Crystal record: Sn4GeTe5 (I4/mmm)

The starting structure is that of PbSn4Te5 (I4/mmm), with Pb replaced by Ge.

VASP relaxed the cell in r2SCAN, with PBE PAW potentials (Ge_d, Sn_d, Te), a 500 eV cutoff, Gaussian smearing of 0.02 eV. That geometry also served for the hybrid HSE06 (VASP). A copy was also relaxed with PBEsol (VASP).

Computing times, on virtual CPUs of a shared Intel Xeon server
Method | k-points | One run
r2SCAN (VASP) | 6×6×6 | 4.7 min on 4 CPUs
PBEsol (VASP) | 6×6×6 | 2.8 min on 2 CPUs
SCAN (VASP) | 6×6×6 | 12 min on 1 CPU
MS0 (VASP) | 6×6×6 | 4.2 min on 4 CPUs
HSE06 (VASP) | 3×3×3 | 4.5 min on 16 CPUs
One run is the wall time to compute the 10-atom cell from scratch, at fixed geometry with those k-points, plus any analysis of its bands, orbitals and charges, which differs between methods.

A machine-learned potential finds that this structure, once disturbed, distorts and gains at least 11 meV per atom. Spin-orbit coupling is left out of the properties listed below, though the crystal holds Te.

The crystal is tetragonal (I4/mmm). Its primitive cell in POSCAR format:
Sn4GeTe5
1.0
0 0 -4.4578
0 -4.4578 0
-15.7388 2.2289 -2.2289
Ge Sn Te
1 4 5
Direct
0 0 0
0.4017 0.5983 0.1966
0.8006 0.1994 0.3987
0.1994 0.8006 0.6013
0.5983 0.4017 0.8034
0.0961 0.9039 0.8078
0.5 0.5 0
0.9039 0.0961 0.1922
0.2997 0.7003 0.4006
0.7003 0.2997 0.5994

Sn has 6 Te at 3.09 to 3.25 Å; Ge has 6 Te at 3.03 to 3.15 Å.

Band gap (eV): r2SCAN gives 0.10, HSE06 gives 0.28, PBEsol gives 0.00
Formation energy (eV/atom): r2SCAN gives −0.195, PBEsol gives −0.235
Volume per atom (Å³): r2SCAN gives 31.28, PBEsol gives 30.09
Bulk modulus (GPa): PBEsol gives 48
Shear modulus (GPa): PBEsol gives 30
Debye temperature from elasticity (K): PBEsol gives 227

The r2SCAN gap is so narrow that the bands may be crossed or inverted.

A sample of this composition has been made, with a cell that fits Fm-3m (Cooling, 2023).

The polar vibrations of monochalcogenides of Ge, Sn or Pb are sensitive to the pseudopotential, the basis and, with a narrow gap or none, the k-mesh. Under one functional, two programs can differ on them by tens of cm⁻¹, and even on whether the cell is stable, so a difference between methods needn't come from the functional. At 0 K, PBEsol finds it unstable, with imaginary vibration at the zone centre (down to 82i cm⁻¹).